Computed properties of Na2SnBrI3 (I4mm)

Na2SnBrI3 was derived from Cs2SnBrI3 (I4mm) by replacing Cs by Na.

How was it computed?
We optimised the atoms and lattice with plane-wave HSE06 in VASP, keeping the symmetry. For comparison we relaxed it with r2SCAN (VASP) and the machine-learned potential PET-OMat-S.

Computing times, on virtual CPUs of a shared Intel Xeon server
Method | k-points | One run
HSE06 (VASP) | 3×3×3 | 8.9 min on 2 CPUs
r2SCAN (VASP) | 4×4×4 | 2.9 min on 1 CPU
OFR2 (VASP) | 4×4×4 | 22 min on 1 CPU
DD-PBE0 (VASP) | 2×2×2 | 67 s on 2 CPUs
PET-OMat-S | n/a | under 1 s on 1 CPU
One run is the wall time to compute the 7-atom cell from scratch, at fixed geometry with those k-points, plus any analysis of its bands, orbitals and charges, which differs between methods. One run of DD-PBE0 (VASP) leaves out the run for its permittivity. Semilocal runs correct the energies, forces and stresses of HSE06 (VASP) for a coarse k-mesh, and a single run's time leaves them out.

A machine-learned potential finds that this structure, once disturbed, distorts and gains at least 141 meV per atom. Spin-orbit coupling is left out of the properties listed below, though the crystal holds I. The formation energy's elemental references include the Br2 molecule and the I2 molecule. The HSE06 k-mesh is coarse, which can put its gap about 0.05 eV off.

Where are the atoms?
The crystal is tetragonal (I4mm). Its primitive cell in fractional coordinates:
a, b, c = 6.196, 6.196, 9.102 Å; α, β, γ = 109.9°, 109.9°, 90°
Br 0.5464 0.5464 0.0928
Sn 0.3698 0.3698 0.7397
I 0.1718 0.1718 0.3436
I 0.8691 0.3691 0.7381
I 0.3691 0.8691 0.7381
Na 0.9856 0.9856 0.9712
Na 0.7175 0.7175 0.4349

Sn has 1 Br at 2.82 and 5 I at 3.10 to 3.16 Å.

What does the calculation predict?
Band gap (eV): HSE06 gives 1.33, r2SCAN gives 1.11
Formation energy (eV/atom): HSE06 gives −1.005, r2SCAN gives −1.093, PET-OMat-S gives −0.989
Volume per atom (Å³): HSE06 gives 43.75, r2SCAN gives 43.55, PET-OMat-S gives 44.69
Harmonic-mean electron mass (m_e): r2SCAN gives 0.168
Harmonic-mean hole mass (m_e): r2SCAN gives 0.14

In HSE06 the gap is direct. The hybrid DD-PBE0 in the program VASP disagrees on the band gap, giving 2.13 eV.

What is known of its stability?
At 0 K, PET-OMat-S finds it unstable, with imaginary vibration at the zone centre (down to 74i cm⁻¹).